Relaxed structures: SrMoO4

The amount of Rh in SrMoO4 was varied, by putting it in place of one Mo atom in cells of 48 and 24 atoms. In each cell the atoms and the lattice relaxed.

Rh substituting for Mo in SrMoO4 (I41/a), 12.5% Rh, spin-polarized, relaxed in HSE06:
{"group": "I-4", "cell": {"a": 7.658, "c": 24.179}, "sites": [["Mo", "2a", 0, 0, 0], ["Mo", "2b", 0, 0, 0.5], ["Mo", "2d", 0, 0.5, 0.75], ["Mo", "8g", 0.2493, 0.2499, 0.3752], ["O", "8g", 0.0509, 0.6897, 0.2885], ["O", "8g", 0.0512, 0.1849, 0.5401], ["O", "8g", 0.0516, 0.1849, 0.04], ["O", "8g", 0.0517, 0.6844, 0.7903], ["O", "8g", 0.064, 0.8018, 0.1639], ["O", "8g", 0.0643, 0.3008, 0.4154], ["O", "8g", 0.0655, 0.3025, 0.9151], ["O", "8g", 0.0662, 0.8028, 0.6654], ["Rh", "2c", 0, 0.5, 0.25], ["Sr", "4e", 0, 0, 0.2482], ["Sr", "4f", 0, 0.5, 0.5], ["Sr", "8g", 0.2499, 0.2501, 0.6248]]}

Rh substituting for Mo in SrMoO4 (I41/a), 12.5% Rh, spin-polarized, relaxed in PBEsol:
{"group": "I-4", "cell": {"a": 7.605, "c": 23.86}, "sites": [["Mo", "2a", 0, 0, 0], ["Mo", "2b", 0, 0, 0.5], ["Mo", "2d", 0, 0.5, 0.75], ["Mo", "8g", 0.2492, 0.2499, 0.3753], ["O", "8g", 0.0482, 0.6938, 0.2896], ["O", "8g", 0.0486, 0.1884, 0.5411], ["O", "8g", 0.0494, 0.1884, 0.041], ["O", "8g", 0.0496, 0.6878, 0.7912], ["O", "8g", 0.0604, 0.7996, 0.1647], ["O", "8g", 0.0608, 0.2985, 0.4164], ["O", "8g", 0.0618, 0.3004, 0.916], ["O", "8g", 0.0629, 0.8009, 0.6664], ["Rh", "2c", 0, 0.5, 0.25], ["Sr", "4e", 0, 0, 0.2481], ["Sr", "4f", 0, 0.5, 0.5001], ["Sr", "8g", 0.2497, 0.2498, 0.6248]]}

Rh substituting for Mo in SrMoO4 (I41/a), 12.5% Rh, spin-polarized, relaxed in r2SCAN:
{"group": "I-4", "cell": {"a": 7.647, "c": 24.022}, "sites": [["Mo", "2a", 0, 0, 0], ["Mo", "2b", 0, 0, 0.5], ["Mo", "2d", 0, 0.5, 0.75], ["Mo", "8g", 0.2491, 0.2499, 0.3752], ["O", "8g", 0.0491, 0.1871, 0.5407], ["O", "8g", 0.0493, 0.6924, 0.2893], ["O", "8g", 0.0497, 0.6866, 0.7909], ["O", "8g", 0.0498, 0.1871, 0.0407], ["O", "8g", 0.0618, 0.7996, 0.1646], ["O", "8g", 0.0621, 0.2989, 0.416], ["O", "8g", 0.0633, 0.3007, 0.9156], ["O", "8g", 0.064, 0.8013, 0.6661], ["Rh", "2c", 0, 0.5, 0.25], ["Sr", "4e", 0, 0, 0.2482], ["Sr", "4f", 0, 0.5, 0.5001], ["Sr", "8g", 0.2497, 0.2499, 0.6248]]}

Rh substituting for Mo in SrMoO4 (I41/a), 12.5% Rh, spin-polarized, relaxed in r2SCAN+rVV10:
{"group": "I-4", "cell": {"a": 7.61, "c": 23.836}, "sites": [["Mo", "2a", 0, 0, 0], ["Mo", "2b", 0, 0, 0.5], ["Mo", "2d", 0, 0.5, 0.75], ["Mo", "8g", 0.2491, 0.2498, 0.3752], ["O", "8g", 0.0478, 0.1883, 0.5411], ["O", "8g", 0.0481, 0.6934, 0.2896], ["O", "8g", 0.0484, 0.6877, 0.7913], ["O", "8g", 0.0486, 0.1883, 0.041], ["O", "8g", 0.0607, 0.7983, 0.1649], ["O", "8g", 0.0609, 0.2976, 0.4164], ["O", "8g", 0.062, 0.2995, 0.9159], ["O", "8g", 0.0628, 0.8003, 0.6664], ["Rh", "2c", 0, 0.5, 0.25], ["Sr", "4e", 0, 0, 0.2482], ["Sr", "4f", 0, 0.5, 0.5001], ["Sr", "8g", 0.2496, 0.2498, 0.6249]]}

Rh substituting for Mo in SrMoO4 (I41/a), 25% Rh, spin-polarized, relaxed in HSE06:
24
Lattice="2.7042 2.7048 6.0603 2.7042 2.7048 -6.0603 -5.4094 5.4106 0" pbc="T T T"
O 1.306 3.451 -3.957
O -1.28 7.397 -4.006
Rh 0 2.705 -3.027
Sr 2.704 5.41 -2.987
O 0.748 1.398 -2.099
O -0.749 4.012 -2.099
O 0.715 6.837 -2.058
O -0.717 9.393 -2.058
O -2.008 6.83 -0.979
O 1.97 3.995 -0.948
Mo -2.697 2.707 0
Mo 2.696 2.703 0
Sr -0.002 5.413 0
Sr 0 10.817 0
O 1.412 7.399 0.943
O -1.413 8.831 0.943
O 1.421 1.989 0.984
O -1.422 3.421 0.984
O 1.397 4.664 2.103
O -1.426 6.128 2.054
Mo -2.705 5.41 3.027
Sr -0.001 8.115 2.987
O 0.733 4.12 5.113
O -0.698 6.696 5.081

Rh substituting for Mo in SrMoO4 (I41/a), 25% Rh, spin-polarized, relaxed in PBEsol:
24
Lattice="2.6867 2.6864 5.9801 2.6867 2.6864 -5.9801 -5.3729 5.3724 0" pbc="T T T"
O -1.277 7.315 -3.977
O 1.305 3.465 -3.933
Rh 0 2.686 -2.99
Sr 2.687 5.373 -2.945
O 0.782 1.386 -2.044
O -0.782 3.987 -2.044
O 0.741 6.783 -2.008
O -0.74 9.335 -2.008
O 1.928 3.975 -0.955
O -1.966 6.772 -0.989
Mo -2.678 2.688 0.001
Mo 2.678 2.685 0.001
Sr -5.37 5.373 -0.001
Sr -0.003 5.372 -0.001
O 1.394 7.318 0.948
O -1.394 8.8 0.948
O 1.406 1.946 0.999
O -1.405 3.426 0.999
O 1.382 4.594 2.048
O -1.409 6.116 2.003
Sr 0 8.059 2.946
Mo -2.686 5.372 2.986
O 0.759 4.084 5.025
O -0.72 6.659 4.991

Rh substituting for Mo in SrMoO4 (I41/a), 25% Rh, spin-polarized, relaxed in r2SCAN:
24
Lattice="2.7009 2.7013 6.0189 2.7009 2.7013 -6.0189 -5.4024 5.4032 0" pbc="T T T"
O 1.309 3.471 -3.951
O -1.279 7.364 -3.994
Rh 0 2.701 -3.008
Sr 2.701 5.403 -2.967
O 0.772 1.394 -2.065
O -0.772 4.009 -2.065
O 0.737 6.827 -2.028
O -0.738 9.381 -2.028
O 1.945 3.989 -0.957
O -1.985 6.816 -0.987
Mo -2.692 2.704 0
Mo 2.691 2.699 0
Sr -5.4 5.402 -0.001
Sr -0.003 5.404 -0.001
O 1.41 7.367 0.949
O -1.411 8.842 0.949
O 1.417 1.965 0.996
O -1.417 3.438 0.996
O -1.423 6.144 2.024
O 1.392 4.634 2.068
Mo -2.701 5.403 3.006
Sr 0 8.104 2.967
O -0.717 6.691 5.032
O 0.756 4.115 5.062

Rh substituting for Mo in SrMoO4 (I41/a), 25% Rh, spin-polarized, relaxed in r2SCAN+rVV10:
24
Lattice="2.6874 2.688 5.9739 2.6874 2.688 -5.9739 -5.3755 5.3766 0" pbc="T T T"
O -1.272 7.314 -3.973
O 1.301 3.466 -3.93
Rh 0 2.688 -2.985
Sr 2.687 5.376 -2.944
O 0.781 1.388 -2.041
O -0.782 3.989 -2.041
O 0.747 6.795 -2.004
O -0.748 9.334 -2.004
O 1.921 3.968 -0.958
O -1.963 6.781 -0.987
Mo -2.678 2.691 0
Mo 2.678 2.685 0
Sr -5.372 5.377 0
Sr -0.004 5.376 0
O 1.403 7.317 0.949
O -1.404 8.812 0.949
O 1.409 1.943 0.997
O -1.409 3.433 0.997
O 1.386 4.598 2.044
O -1.417 6.127 2.001
Sr -0.001 8.064 2.944
Mo -2.688 5.376 2.984
O 0.766 4.096 5.016
O -0.726 6.66 4.987
